Magnetic moments of BaPr2MnO5 (P4/mbm)

The starting structure is that of BaPr2PdO5 (P4/mbm), with Pd replaced by Mn.

VASP relaxed the atoms and the lattice in PBE+U, with PBE PAW potentials (O, Mn_pv, Ba_sv_GW, Pr_3), a 520 eV cutoff, Gaussian smearing of 0.05 eV, U = 3.9 eV on Mn d and 3×3×4 k-points along the computed cell's own vectors. r2SCAN was run once at that geometry, with no U, from the same starting spins. The spins are collinear and spin–orbit coupling is left out, so no moment has an orbital part. An atom's moment is the part within a sphere round it, so the atoms' moments needn't add up to the cell's. In a test, such moments on V to Ni lay typically 0.2 to 0.4 μB from measured ordered moments. In a test, a search of spin orders like the one below ended with antiparallel spins for three in four known antiferromagnets, and with parallel ones for seven in eight ferromagnets.

Computing times, on virtual CPUs of a shared Intel Xeon server
Method | k-points | Work | Runs | Total CPU time
PBE+U (VASP) | 3×3×4 | 1 cell of 18 atoms, relaxed | 3 | 30 min
r2SCAN (VASP) | 3×3×4 | 1 cell of 18 atoms, fixed geometry | 1 | 22 min
A total includes any relaxation, mostly from another method's geometry, and further runs for band edges, spin states, other properties or references, whose cells and meshes can differ.

The 4f electrons of Pr are frozen in the core, as in Pr³⁺, so no computed moment includes theirs. By Hund's rules the free ion has 3.2 μB, from spin and orbit together, and a crystal's field can lower that. The PBE+U formation energy is against the pure elements, each relaxed by the same method but with no U on Mn. It includes the fitted corrections of Wang et al. (2021) that the Materials Project uses: −0.687 eV for each O and −1.668 eV for each Mn. In a test on known compounds, such values lay typically 0.05 eV per atom from measured enthalpies, and over 0.18 in one case of ten. It doesn't show whether the crystal is stable against other compounds.

The crystal is tetragonal (P4/mbm). Its 18-atom cell in JSON:
{"lattice_angstrom": [[6.8687, 0.0, 0.0], [0.0, 6.8687, 0.0], [0.0, 0.0, 5.8303]], "species": ["O", "O", "O", "O", "O", "O", "O", "O", "O", "O", "Mn", "Mn", "Ba", "Ba", "Pr", "Pr", "Pr", "Pr"], "fractional": [[0.5, 0.5, 0.5], [0.0, 0.0, 0.5], [0.1354, 0.6354, 0.2417], [0.8646, 0.3646, 0.2417], [0.3646, 0.1354, 0.2417], [0.6354, 0.8646, 0.2417], [0.1354, 0.6354, 0.7583], [0.6354, 0.8646, 0.7583], [0.8646, 0.3646, 0.7583], [0.3646, 0.1354, 0.7583], [0.0, 0.5, 0.0], [0.5, 0.0, 0.0], [0.5, 0.5, 0.0], [0.0, 0.0, 0.0], [0.6739, 0.1739, 0.5], [0.1739, 0.3261, 0.5], [0.8261, 0.6739, 0.5], [0.3261, 0.8261, 0.5]]}

Spin moments in μB, without the 4f electrons of Pr, in the same order of atoms:
PBE+U: 0.01 0.01 0.00 0.00 0.00 0.00 0.00 0.00 0.00 0.00 3.00 3.00 −0.01 −0.01 −0.01 −0.01 −0.01 −0.01
r2SCAN: 0.01 0.01 0.02 0.02 0.02 0.02 0.02 0.02 0.02 0.02 2.89 2.89 −0.01 −0.01 0.00 0.00 0.00 0.00

Net spin moment of the 18-atom cell, without the 4f electrons of Pr: PBE+U gives 6.00 μB, r2SCAN gives 6.00 μB
Formation energy: PBE+U gives −3.090 eV/atom
Volume: PBE+U gives 15.28 Å³ per atom

In PBE+U the state given has parallel spins, and a gap at the computed k-points. Its spins started with sizes of 5 μB on Mn. The crystal was first relaxed from a start with parallel spins, and one other pattern of signs was then tried at that geometry. The first state is the one given. The other had antiparallel spins that cancel, and lay 8 meV per atom of Mn above it. So small a difference leaves the true order open. The relaxation kept the symmetry of the atoms and their starting spins. Any distortions of under 0.02 Å were then averaged out.